Relaxed structures: La2Cu2AlGa5

In La2Cu2AlGa5, every La atom was replaced by Ce or Gd. Each began in the structure of La2Cu2AlGa5, and the atoms and the lattice relaxed within its symmetry.

La2Cu2AlGa5 (Amm2), relaxed in PBEsol:
{"group": "Amm2", "cell": {"a": 6.029, "b": 6.023, "c": 10.29}, "sites": [["Al", "2a", 0, 0, 0.608], ["Cu", "2a", 0, 0, 0.3758], ["Cu", "2b", 0.5, 0, 0.8711], ["Ga", "2b", 0.5, 0, 0.1022], ["Ga", "8f", 0.2517, 0.2461, 0.2584], ["La", "2a", 0, 0, 0.0072], ["La", "2b", 0.5, 0, 0.508]]}

Gd2Cu2AlGa5 (Amm2), spin-polarized, relaxed in r2SCAN:
{"group": "Amm2", "cell": {"a": 5.856, "b": 5.853, "c": 10.43}, "sites": [["Al", "2a", 0, 0, 0.6054], ["Cu", "2a", 0, 0, 0.3811], ["Cu", "2b", 0.5, 0, 0.8762], ["Ga", "2b", 0.5, 0, 0.0998], ["Ga", "8f", 0.2513, 0.2466, 0.2574], ["Gd", "2a", 0, 0, 0.0073], ["Gd", "2b", 0.5, 0, 0.5065]]}
